Relaxed structures: TaWMo2Se8

One point defect at a time was put into TaWMo2Se8: Se vacancy (site 8 of 8); Mo-on-Se antisite (site 8 of 8); Mo interstitial. The perfect cell has 24 atoms. Its lattice was held, and the atoms relaxed.

TaWMo2Se8 (Cm), relaxed in r2SCAN+rVV10:
{"group": "Cm", "cell": {"a": 26.597, "b": 3.345, "c": 5.797, "beta": 102.59}, "sites": [["Mo", "2a", 0.125, 0.5, 0.2927], ["Mo", "2a", 0.375, 0, 0.7105], ["Se", "2a", 0.0616, 0, 0.3951], ["Se", "2a", 0.0617, 0.5, 0.8947], ["Se", "2a", 0.1883, 0.5, 0.0211], ["Se", "2a", 0.1884, 0, 0.5222], ["Se", "2a", 0.3102, 0, 0.9744], ["Se", "2a", 0.3114, 0.5, 0.4814], ["Se", "2a", 0.4386, 0.5, 0.6085], ["Se", "2a", 0.4398, 0, 0.1041], ["Ta", "2a", 0.375, 0.5, 0.2052], ["W", "2a", 0.125, 0, 0.7903]]}

A neutral Se vacancy (site 8 of 8) in TaWMo2Se8 (Cm), 24-atom cell, relaxed in r2SCAN+rVV10:
23
Lattice="0 6.6909 0 -1.2046 -3.3455 5.6707 13.2979 -1.6727 -0.1384" pbc="T T T"
Se 4.955 1.649 0.114
Se 4.954 5.043 0.114
Se 11.532 0.002 0.479
Se 11.533 3.342 0.48
W 9.725 -1.674 1.086
W 9.72 1.673 1.085
Mo 2.934 1.815 1.689
Mo 2.933 4.876 1.689
Se 1.172 0.001 2.178
Se 7.718 -1.67 2.625
Se 7.716 1.67 2.626
Se 4.352 0 2.838
Se 4.52 3.346 2.931
Se 10.939 -1.674 3.309
Se 10.938 1.673 3.305
Mo 9.126 -3.346 3.908
Mo 9.129 -0.001 3.909
Ta 2.405 3.346 4.288
Ta 2.371 0 4.438
Se 0.544 -1.669 5.085
Se 0.544 1.67 5.085
Se 7.114 -3.347 5.466
Se 7.112 0.001 5.463

A neutral Se vacancy (site 8 of 8) in TaWMo2Se8 (Cm), 24-atom cell, relaxed in rVV10:
23
Lattice="0 6.7894 0 -1.2224 -3.3947 5.7543 13.3629 -1.6974 -0.1682" pbc="T T T"
Se 4.995 1.673 0.104
Se 4.994 5.118 0.104
Se 11.613 0.002 0.467
Se 11.615 3.391 0.468
W 9.772 -1.699 1.082
W 9.766 1.697 1.081
Mo 2.944 1.834 1.707
Mo 2.944 4.957 1.707
Se 1.146 0.001 2.203
Se 7.729 -1.695 2.643
Se 7.727 1.694 2.644
Se 4.385 0.001 2.878
Se 4.555 3.396 2.966
Se 11.01 -1.699 3.34
Se 11.009 1.697 3.335
Mo 9.163 -3.396 3.945
Mo 9.166 -0.001 3.946
Ta 2.401 3.396 4.34
Ta 2.368 0.001 4.498
Se 0.509 -1.694 5.15
Se 0.508 1.696 5.15
Se 7.117 -3.397 5.525
Se 7.114 0.001 5.521

A neutral Mo-on-Se antisite (site 8 of 8) in TaWMo2Se8 (Cm), 24-atom cell, relaxed in r2SCAN+rVV10:
24
Lattice="0 6.6909 0 -1.2046 -3.3455 5.6707 13.2979 -1.6727 -0.1384" pbc="T T T"
Se 4.981 1.67 0.079
Se 4.98 5.017 0.079
Se 11.556 0.017 0.501
Se 11.556 3.333 0.502
W 9.752 -1.67 1.108
W 9.731 1.675 1.1
Mo 2.94 1.708 1.637
Mo 2.938 4.978 1.636
Mo 1.132 3.341 2.05
Se 1.099 -0.002 2.235
Se 7.738 -1.669 2.641
Se 7.733 1.673 2.647
Se 4.372 -0.003 2.918
Se 4.453 3.344 2.885
Se 10.964 -1.671 3.326
Se 10.965 1.675 3.311
Mo 9.156 -3.34 3.923
Mo 9.158 -0.001 3.924
Ta 2.341 3.344 4.372
Ta 2.361 -0.002 4.462
Se 0.471 -1.653 5.049
Se 0.47 1.65 5.048
Se 7.136 -3.349 5.478
Se 7.136 0.008 5.477

A neutral Mo-on-Se antisite (site 8 of 8) in TaWMo2Se8 (Cm), 24-atom cell, relaxed in rVV10:
24
Lattice="0 6.7894 0 -1.2224 -3.3947 5.7543 13.3629 -1.6974 -0.1682" pbc="T T T"
Se 5.038 1.698 0.084
Se 5.038 5.086 0.084
Se 11.626 0.018 0.481
Se 11.627 3.384 0.482
W 9.789 -1.694 1.096
W 9.768 1.701 1.088
Mo 2.949 1.74 1.658
Mo 2.947 5.04 1.656
Mo 1.116 3.388 2.118
Se 1.083 -0.004 2.263
Se 7.739 -1.692 2.652
Se 7.736 1.699 2.657
Se 4.501 3.391 2.928
Se 4.411 -0.005 2.952
Se 11.025 -1.694 3.348
Se 11.028 1.701 3.333
Mo 9.184 -3.388 3.952
Mo 9.187 0.001 3.953
Ta 2.358 3.391 4.444
Ta 2.375 -0.002 4.526
Se 0.453 -1.68 5.115
Se 0.451 1.675 5.112
Se 7.128 -3.396 5.528
Se 7.128 0.009 5.526

A neutral Mo interstitial in TaWMo2Se8 (Cm), 24-atom cell, relaxed in r2SCAN+rVV10 (doubtful: the cells may differ in a second way, such as a distortion that only some of them made, so their differences needn't come from the stated change):
25
Lattice="0 6.6909 0 -1.2046 -3.3455 5.6707 13.2979 -1.6727 -0.1384" pbc="T T T"
Se 11.583 -0.86 -0.032
Se 11.583 2.465 -0.032
Se 4.838 -0.87 0.544
W 9.766 0.803 0.612
Se 4.873 2.476 0.561
W 9.758 4.148 0.579
Mo 12.971 4.148 1.249
Mo 2.779 -0.869 2.046
Mo 2.781 2.476 2.014
Se 7.74 0.802 2.119
Se 7.766 4.149 2.123
Se 0.99 0.821 2.675
Se 0.991 4.131 2.675
Se 11 -2.543 2.811
Se 11.01 0.803 2.805
Se 4.208 -2.544 3.321
Se 4.208 0.805 3.322
Mo 9.188 -0.845 3.387
Mo 9.188 2.45 3.386
Ta 2.206 -2.503 4.915
Ta 2.206 0.764 4.914
Se 7.166 -0.872 4.957
Se 7.166 2.477 4.957
Se 0.313 -0.87 5.494
Se 0.391 2.476 5.467

A neutral Mo interstitial in TaWMo2Se8 (Cm), 24-atom cell, relaxed in rVV10 (doubtful: the cells may differ in a second way, such as a distortion that only some of them made, so their differences needn't come from the stated change):
25
Lattice="0 6.7894 0 -1.2224 -3.3947 5.7543 13.3629 -1.6974 -0.1682" pbc="T T T"
Se 11.633 -0.864 -0.061
Se 11.634 2.493 -0.061
Se 4.912 -0.882 0.549
W 9.775 0.815 0.605
Se 4.953 2.513 0.568
W 9.779 4.209 0.563
Mo 13.027 4.209 1.237
Mo 2.824 2.512 2.034
Mo 2.819 -0.882 2.072
Se 7.713 0.813 2.126
Se 7.751 4.21 2.128
Se 0.997 0.837 2.714
Se 0.998 4.188 2.715
Se 11.041 -2.581 2.837
Se 11.056 0.814 2.825
Se 4.271 -2.581 3.369
Mo 9.195 -0.852 3.406
Se 4.271 0.817 3.37
Mo 9.194 2.48 3.406
Ta 2.238 -2.535 4.989
Se 7.14 -0.883 5.004
Ta 2.237 0.77 4.989
Se 7.14 2.512 5.004
Se 0.39 2.513 5.538
Se 0.305 -0.882 5.57
